Relaxed structures: TiWAl6

One point defect at a time was put into TiWAl6: Ti-on-Al antisite (next to 8 Al, 1 Ti and 3 W); N interstitial; H interstitial. The perfect cell has 24 atoms. Its lattice was held, and the atoms relaxed.

A neutral Ti-on-Al antisite (next to 8 Al, 1 Ti and 3 W) in TiWAl6 (C2/m), 24-atom cell, relaxed in PBE (VASP):
24
Lattice="4.639 -5.702 -0.0062 -4.639 -5.702 0.0062 3.1451 0 -6.9997" pbc="T T T"
W -1.466 -5.702 -6.984
Al 0.426 -7.636 -6.107
Al 5.101 -5.702 -6.13
Al 0.426 -3.768 -6.107
Al 2.386 -9.499 -5.238
Al 2.376 -5.702 -5.237
Al 2.386 -1.905 -5.238
Al 4.295 -7.596 -4.358
Al -0.309 -5.702 -4.373
Al 4.295 -3.808 -4.358
Ti 1.575 -7.609 -3.511
Ti -3.051 -5.702 -3.484
Ti 1.575 -3.795 -3.511
Al -1.149 -7.609 -2.634
Al 3.466 -5.702 -2.63
Al -1.149 -3.795 -2.634
Al 0.732 -5.702 -1.779
Al 0.793 -9.515 -1.749
Al 0.793 -1.889 -1.749
Al 2.691 -7.601 -0.903
Al 2.691 -3.803 -0.903
Ti -1.922 -5.702 -0.838
W -0.036 -7.584 -0.015
W -0.036 -3.82 -0.015

A neutral N interstitial in TiWAl6 (C2/m), 24-atom cell, relaxed in PBE (VASP):
25
Lattice="4.639 -5.702 -0.0062 -4.639 -5.702 0.0062 3.1451 0 -6.9997" pbc="T T T"
Al 0.368 -7.603 -6.162
Al 5.022 -5.687 -6.159
Al 0.383 -3.816 -6.152
Al 2.29 -9.505 -5.297
Al 2.29 -5.701 -5.297
Al 2.365 -1.901 -5.239
Al 4.307 -7.603 -4.455
Al -0.425 -5.693 -4.419
Al 4.214 -3.81 -4.425
Ti 1.422 -7.603 -3.559
Ti 6.166 -5.66 -3.54
Ti 1.527 -3.843 -3.534
N 3.29 -7.603 -2.726
Al -1.238 -7.603 -2.637
Al 3.439 -5.643 -2.643
Al -1.2 -3.86 -2.637
Al 0.664 -9.508 -1.786
Al 0.664 -5.697 -1.786
Al 0.603 -1.901 -1.826
Al -2.031 -5.706 -0.909
Al 2.608 -3.797 -0.915
Al 2.664 -7.603 -0.834
W -0.028 -7.603 -0.019
W 4.575 -5.682 -0.03
W -0.064 -3.821 -0.023

A neutral H interstitial in TiWAl6 (C2/m), 24-atom cell, relaxed in PBE (VASP):
25
Lattice="4.639 -5.702 -0.0062 -4.639 -5.702 0.0062 3.1451 0 -6.9997" pbc="T T T"
Al 0.551 -7.524 -6.157
Al 5.191 -5.626 -6.23
Al 0.551 -3.728 -6.157
Al 2.479 -9.431 -5.28
Al 2.439 -5.626 -5.281
Al 2.479 -1.821 -5.28
Al 4.39 -7.585 -4.414
Al -0.231 -5.626 -4.415
Al 4.39 -3.667 -4.414
H 4.716 -5.626 -4.335
Ti 1.685 -7.534 -3.538
Ti -2.96 -5.626 -3.529
Ti 1.685 -3.718 -3.538
Al -1.054 -7.519 -2.65
Al 3.537 -5.626 -2.624
Al -1.054 -3.733 -2.65
Al 0.859 -9.423 -1.794
Al 0.836 -5.626 -1.818
Al 0.859 -1.829 -1.794
Al 2.798 -7.55 -0.922
Al -1.844 -5.626 -0.905
Al 2.798 -3.702 -0.922
W 0.111 -7.515 -0.022
W -4.551 -5.626 -0.035
W 0.111 -3.737 -0.022
